Relaxed structures: Cs3RbK2Bi2

One point defect at a time was put into Cs3RbK2Bi2: K vacancy (9-fold site); F interstitial. The perfect cell has 32 atoms. Its lattice was held, and the atoms relaxed.

Cs3RbK2Bi2 (P3m1), relaxed in PBEsol:
{"group": "P3m1", "cell": {"a": 6.263, "c": 11.844}, "sites": [["Bi", "1a", 0, 0, 0.3292], ["Bi", "1b", "1/3", "2/3", 0.8358], ["Cs", "1a", 0, 0, 0.6669], ["Cs", "1a", 0, 0, 0.9986], ["Cs", "1b", "1/3", "2/3", 0.497], ["K", "1c", "2/3", "1/3", 0.3249], ["K", "1c", "2/3", "1/3", 0.8383], ["Rb", "1b", "1/3", "2/3", 0.1641]]}

A neutral K vacancy (9-fold site) in Cs3RbK2Bi2 (P3m1), 32-atom cell, relaxed in PBEsol:
{"group": "P3m1", "cell": {"a": 12.527, "c": 11.844}, "sites": [["Bi", "1a", 0, 0, 0.3285], ["Bi", "1c", "2/3", "1/3", 0.8359], ["Bi", "3d", 0.0027, 0.5014, 0.3292], ["Bi", "3d", 0.1615, 0.323, 0.8353], ["Cs", "1a", 0, 0, 0.6683], ["Cs", "1a", 0, 0, 0.9964], ["Cs", "1c", "2/3", "1/3", 0.5049], ["Cs", "3d", 0.031, 0.5155, 0.6716], ["Cs", "3d", 0.0322, 0.5161, 0.9947], ["Cs", "3d", 0.1631, 0.3262, 0.496], ["K", "1b", "1/3", "2/3", 0.3257], ["K", "3d", 0.3388, 0.1694, 0.3242], ["K", "3d", 0.3403, 0.1701, 0.839], ["Rb", "1c", "2/3", "1/3", 0.1551], ["Rb", "3d", 0.1625, 0.325, 0.1653]]}

A neutral K vacancy (9-fold site) in Cs3RbK2Bi2 (P3m1), 32-atom cell, relaxed in r2SCAN:
{"group": "P3m1", "cell": {"a": 12.69, "c": 12.068}, "sites": [["Bi", "1a", 0, 0, 0.1634], ["Bi", "1b", "1/3", "2/3", 0.6725], ["Bi", "3d", 0.0114, 0.5057, 0.1643], ["Bi", "3d", 0.3359, 0.168, 0.672], ["Cs", "1a", 0, 0, 0.496], ["Cs", "1b", "1/3", "2/3", 0.0032], ["Cs", "1b", "1/3", "2/3", 0.3321], ["Cs", "3d", 0.0064, 0.5032, 0.5047], ["Cs", "3d", 0.363, 0.1815, 0.3278], ["Cs", "3d", 0.3653, 0.1827, 0.0058], ["K", "1c", "2/3", "1/3", 0.6749], ["K", "3d", 0.1631, 0.3263, 0.1598], ["K", "3d", 0.1639, 0.3279, 0.6761], ["Rb", "1a", 0, 0, 0.8439], ["Rb", "3d", 0.0077, 0.5039, 0.834]]}

A neutral F interstitial in Cs3RbK2Bi2 (P3m1), 32-atom cell, relaxed in PBEsol:
33
Lattice="0 0 11.8438 12.5267 0 0 -6.2634 10.8485 0" pbc="T T T"
Cs 9.287 5.481 0.045
Cs 3.183 5.461 0.111
Cs 6.253 10.76 0.053
K 9.395 1.813 1.846
Bi 3.065 9.087 1.825
Bi 6.271 3.585 1.92
K 0.001 7.213 1.903
Bi -3.13 9.04 1.944
K 3.11 1.825 1.972
Bi -0.022 3.605 1.989
K 6.206 7.237 2.51
Cs 0.051 10.847 3.909
Cs -3.122 5.408 3.977
Cs 6.237 10.719 4.01
Cs 3.339 5.56 4.097
F 5.55 7.267 4.946
Cs 3.314 8.927 5.824
Cs 6.25 3.699 5.909
Cs -3.115 9.055 5.928
Cs 0.048 3.611 5.978
K 6.202 7.229 7.386
Bi 6.25 0.011 7.875
Bi -3.132 5.425 7.949
Bi 0.009 0.032 7.981
K 9.38 1.793 7.978
K 0 7.251 8.019
K 3.137 1.797 8.065
Bi 3.067 5.375 8.068
Rb 3.215 8.978 9.815
Rb 6.245 3.756 9.862
Rb -3.292 8.955 9.857
Rb -0.022 3.618 9.958
Cs 6.211 0.003 11.773
